Relaxed structures: Cs2PbSn2Te4

Films of Cs2PbSn2Te4 with (010) faces were cut to different thicknesses. Each has the bulk's composition, and bare surfaces. Indices refer to the conventional cell of the ordered crystal (C2/m). The in-plane lattice was held at the bulk's, and all atoms relaxed.

Cs2PbSn2Te4 (C2/m), relaxed in r2SCAN+rVV10:
{"group": "C2/m", "cell": {"a": 18.67, "b": 4.443, "c": 9.607, "beta": 117.6}, "sites": [["Cs", "4i", 0.116, 0, 0.5466], ["Pb", "2a", 0, 0, 0], ["Sn", "4i", 0.2022, 0.5, 0.0499], ["Te", "4i", 0.0419, 0.5, 0.7975], ["Te", "4i", 0.1906, 0, 0.2476]]}

The (010) surface of Cs2PbSn2Te4 (C2/m), 4.4 Å film, relaxed in HSE06:
18
Lattice="16.9362 0.0151 0 -0.5958 9.6781 0 0 0 15.2117" pbc="T T F"
Pb 8.17 4.847 5.614
Te 11.43 4.366 5.693
Te 4.91 5.327 5.693
Cs 10.793 0.867 6.999
Cs 5.548 8.826 6.999
Sn 3.091 1.311 7.463
Sn 13.249 8.382 7.463
Te 0.489 2.19 7.595
Te 7.682 2.656 7.617
Te 8.659 7.037 7.617
Te 15.852 7.503 7.595
Sn 5.079 3.536 7.749
Sn 11.262 6.158 7.749
Cs 14.314 3.995 8.213
Cs 2.027 5.698 8.213
Te 13.676 0.496 9.519
Te 2.664 9.198 9.519
Pb 0 0 9.598

The (010) surface of Cs2PbSn2Te4 (C2/m), 4.4 Å film, relaxed in PBEsol:
18
Lattice="16.4977 -0.0005 0 -0.5893 9.5022 0 0 0 15.2117" pbc="T T F"
Pb 7.954 4.751 5.557
Te 11.183 4.281 5.695
Te 4.726 5.22 5.695
Cs 10.589 0.792 6.806
Cs 5.319 8.71 6.806
Sn 2.977 1.302 7.45
Sn 12.932 8.2 7.45
Te 7.577 2.567 7.561
Te 8.332 6.935 7.561
Te 0.378 2.184 7.651
Te 15.531 7.318 7.651
Sn 4.978 3.449 7.762
Sn 10.931 6.053 7.762
Cs 13.863 3.958 8.406
Cs 2.046 5.543 8.406
Te 13.269 0.469 9.517
Te 2.639 9.033 9.517
Pb 0 0 9.655

The (010) surface of Cs2PbSn2Te4 (C2/m), 4.4 Å film, relaxed in r2SCAN:
18
Lattice="16.8468 0.0277 0 -0.5855 9.6893 0 0 0 15.2117" pbc="T T F"
Pb 8.131 4.859 5.595
Te 11.414 4.413 5.694
Te 4.847 5.304 5.694
Cs 10.789 0.851 6.796
Cs 5.472 8.866 6.796
Sn 3.058 1.341 7.456
Sn 13.203 8.376 7.456
Te 0.448 2.226 7.631
Te 7.682 2.633 7.58
Te 8.579 7.084 7.58
Te 15.813 7.491 7.631
Sn 5.072 3.517 7.756
Sn 11.189 6.2 7.756
Cs 14.188 4.036 8.416
Cs 2.073 5.681 8.416
Te 13.563 0.473 9.518
Te 2.698 9.244 9.518
Pb 0 0 9.616

The (010) surface of Cs2PbSn2Te4 (C2/m), 6.6 Å film, relaxed in HSE06:
27
Lattice="16.9362 0.0151 0 -0.5958 9.6781 0 0 0 17.4235" pbc="T T F"
Cs 10.837 0.903 6.371
Te 11.324 4.552 6.433
Te 5.017 5.141 6.433
Cs 5.504 8.79 6.371
Te 0.694 2.383 6.566
Te 15.646 7.31 6.566
Sn 3.266 1.657 6.753
Pb 8.17 4.847 6.759
Sn 13.074 8.036 6.753
Pb 0 0 8.712
Te 13.721 0.569 8.712
Te 7.682 2.467 8.712
Sn 4.916 3.518 8.712
Cs 14.734 4.174 8.712
Cs 1.606 5.519 8.712
Sn 11.425 6.175 8.712
Te 8.658 7.226 8.712
Te 2.619 9.125 8.712
Sn 3.266 1.657 10.67
Pb 8.17 4.847 10.664
Sn 13.074 8.036 10.67
Te 0.694 2.383 10.858
Te 15.646 7.31 10.858
Te 11.324 4.552 10.99
Te 5.017 5.141 10.99
Cs 10.837 0.903 11.053
Cs 5.504 8.79 11.053

The (010) surface of Cs2PbSn2Te4 (C2/m), 6.6 Å film, relaxed in PBEsol:
27
Lattice="16.4977 -0.0005 0 -0.5893 9.5022 0 0 0 17.4235" pbc="T T F"
Cs 10.508 0.869 6.413
Te 11.068 4.476 6.417
Te 4.841 5.026 6.417
Cs 5.4 8.632 6.413
Te 0.618 2.372 6.605
Te 15.29 7.13 6.605
Sn 3.192 1.627 6.739
Sn 12.716 7.875 6.739
Pb 7.954 4.751 6.804
Pb 0 0 8.712
Te 13.341 0.579 8.712
Te 7.526 2.329 8.712
Sn 4.771 3.404 8.712
Cs 14.325 4.106 8.712
Cs 1.584 5.396 8.712
Sn 11.138 6.098 8.712
Te 8.382 7.173 8.712
Te 2.567 8.923 8.712
Pb 7.954 4.751 10.619
Sn 3.192 1.627 10.684
Sn 12.716 7.875 10.684
Te 0.618 2.372 10.819
Te 15.29 7.13 10.819
Cs 10.508 0.869 11.01
Te 11.068 4.476 11.007
Te 4.841 5.026 11.007
Cs 5.4 8.632 11.01

The (010) surface of Cs2PbSn2Te4 (C2/m), 6.6 Å film, relaxed in r2SCAN:
27
Lattice="16.8468 0.0277 0 -0.5855 9.6893 0 0 0 17.4235" pbc="T T F"
Cs 10.716 0.895 6.378
Te 11.288 4.549 6.441
Te 4.974 5.168 6.441
Cs 5.546 8.822 6.378
Te 0.678 2.386 6.559
Te 15.583 7.331 6.559
Sn 3.255 1.649 6.739
Sn 13.006 8.068 6.739
Pb 8.131 4.859 6.765
Pb 0 0 8.712
Te 13.631 0.588 8.712
Te 7.643 2.451 8.712
Sn 4.86 3.51 8.712
Cs 14.665 4.187 8.712
Cs 1.596 5.53 8.712
Sn 11.401 6.207 8.712
Te 8.618 7.266 8.712
Te 2.63 9.129 8.712
Sn 3.255 1.649 10.684
Pb 8.131 4.859 10.658
Sn 13.006 8.068 10.684
Te 0.678 2.386 10.865
Te 15.583 7.331 10.865
Cs 10.716 0.895 11.045
Te 11.288 4.549 10.983
Te 4.974 5.168 10.983
Cs 5.546 8.822 11.045

The (010) surface of Cs2PbSn2Te4 (C2/m), 8.8 Å film, relaxed in HSE06:
36
Lattice="16.9362 0.0151 0 -0.5958 9.6781 0 0 0 19.6352" pbc="T T F"
Te 11.399 4.496 5.797
Te 4.942 5.197 5.797
Pb 8.17 4.847 6.005
Cs 10.734 0.933 6.642
Cs 5.607 8.76 6.642
Sn 3.218 1.307 6.982
Te 0.63 2.226 6.975
Te 15.71 7.467 6.975
Sn 13.123 8.386 6.982
Cs 14.524 4.014 7.939
Cs 1.817 5.68 7.939
Te 7.687 2.587 7.994
Sn 5.007 3.476 7.96
Sn 11.334 6.217 7.96
Te 8.654 7.106 7.994
Pb 0 0 9.063
Te 13.688 0.422 9.389
Te 2.652 9.271 9.389
Te 11.418 4.439 10.246
Te 4.922 5.254 10.246
Pb 8.17 4.847 10.572
Te 0.483 2.259 11.641
Te 15.857 7.434 11.641
Cs 10.583 0.848 11.697
Sn 3.164 1.37 11.676
Sn 13.177 8.323 11.676
Cs 5.758 8.845 11.697
Te 7.54 2.621 12.66
Sn 4.953 3.539 12.653
Sn 11.388 6.154 12.653
Te 8.801 7.072 12.66
Cs 14.373 3.929 12.993
Cs 1.968 5.764 12.993
Pb 0 0 13.63
Te 13.708 0.366 13.839
Te 2.633 9.327 13.839

The (010) surface of Cs2PbSn2Te4 (C2/m), 8.8 Å film, relaxed in PBEsol:
36
Lattice="16.4977 -0.0005 0 -0.5893 9.5022 0 0 0 19.6352" pbc="T T F"
Te 11.087 4.556 6.116
Te 4.821 4.946 6.116
Te 0.603 2.179 6.6
Te 15.305 7.323 6.6
Cs 10.421 0.984 6.698
Pb 7.954 4.751 6.7
Cs 5.488 8.518 6.698
Sn 3.222 1.428 6.874
Sn 12.687 8.073 6.874
Cs 14.268 4.106 8.201
Cs 1.641 5.396 8.201
Sn 4.829 3.362 8.432
Sn 11.079 6.14 8.432
Te 7.484 2.335 8.562
Te 8.425 7.166 8.562
Pb 0 0 8.699
Te 13.35 0.576 9.096
Te 2.559 8.925 9.096
Te 11.102 4.174 10.539
Te 4.806 5.328 10.539
Pb 7.954 4.751 10.936
Te 0.47 2.416 11.073
Te 15.438 7.086 11.073
Sn 3.125 1.389 11.204
Sn 12.784 8.113 11.204
Cs 10.184 0.645 11.434
Cs 5.724 8.857 11.434
Sn 4.733 3.322 12.761
Sn 11.176 6.179 12.761
Pb 0 0 12.935
Cs 14.031 3.766 12.937
Cs 1.877 5.736 12.937
Te 7.351 2.572 13.036
Te 8.557 6.93 13.036
Te 13.364 0.194 13.52
Te 2.544 9.307 13.52

The (010) surface of Cs2PbSn2Te4 (C2/m), 8.8 Å film, relaxed in r2SCAN:
36
Lattice="16.8468 0.0277 0 -0.5855 9.6893 0 0 0 19.6352" pbc="T T F"
Te 11.352 4.518 5.981
Te 4.91 5.199 5.981
Pb 8.131 4.859 6.31
Cs 10.652 0.917 6.561
Cs 5.609 8.8 6.561
Te 0.611 2.231 6.755
Te 15.65 7.486 6.755
Sn 3.234 1.418 6.899
Sn 13.027 8.299 6.899
Te 7.637 2.516 8.243
Sn 4.956 3.49 8.17
Cs 14.55 4.132 8.206
Cs 1.711 5.585 8.206
Sn 11.306 6.227 8.17
Te 8.624 7.201 8.243
Pb 0 0 8.839
Te 13.619 0.491 9.195
Te 2.643 9.226 9.195
Te 11.359 4.395 10.44
Te 4.902 5.322 10.44
Pb 8.131 4.859 10.797
Cs 10.427 0.754 11.429
Te 0.493 2.342 11.393
Te 15.768 7.375 11.393
Cs 5.834 8.963 11.429
Sn 3.175 1.369 11.465
Sn 13.086 8.348 11.465
Sn 4.897 3.44 12.737
Sn 11.365 6.277 12.737
Te 7.52 2.628 12.88
Te 8.742 7.089 12.88
Cs 14.326 3.969 13.074
Cs 1.936 5.748 13.074
Pb 0 0 13.325
Te 13.626 0.369 13.654
Te 2.635 9.349 13.654

The (010) surface of Cs2PbSn2Te4 (C2/m), 8.8 Å film, relaxed in r2SCAN+rVV10:
36
Lattice="16.5728 0.0332 0 -0.5726 9.5926 0 0 0 19.6352" pbc="T T F"
Te 11.191 4.492 6.118
Te 4.809 5.134 6.118
Pb 8 4.813 6.528
Cs 10.446 0.907 6.55
Cs 5.554 8.719 6.55
Te 0.578 2.226 6.651
Te 15.422 7.4 6.651
Sn 3.205 1.465 6.864
Sn 12.795 8.161 6.864
Sn 4.843 3.452 8.338
Sn 11.157 6.174 8.338
Te 7.506 2.427 8.421
Cs 14.381 4.159 8.356
Cs 1.619 5.467 8.356
Te 8.494 7.199 8.421
Pb 0 0 8.723
Te 13.384 0.549 9.09
Te 2.616 9.077 9.09
Te 11.189 4.298 10.545
Te 4.811 5.328 10.545
Pb 8 4.813 10.912
Te 0.494 2.386 11.214
Te 15.506 7.24 11.214
Cs 10.192 0.687 11.279
Sn 3.157 1.361 11.297
Sn 12.843 8.265 11.297
Cs 5.808 8.938 11.279
Sn 4.795 3.348 12.771
Sn 11.205 6.278 12.771
Te 7.422 2.587 12.984
Te 8.578 7.038 12.984
Pb 0 0 13.107
Cs 14.127 3.94 13.085
Cs 1.874 5.686 13.085
Te 13.381 0.354 13.518
Te 2.619 9.272 13.518
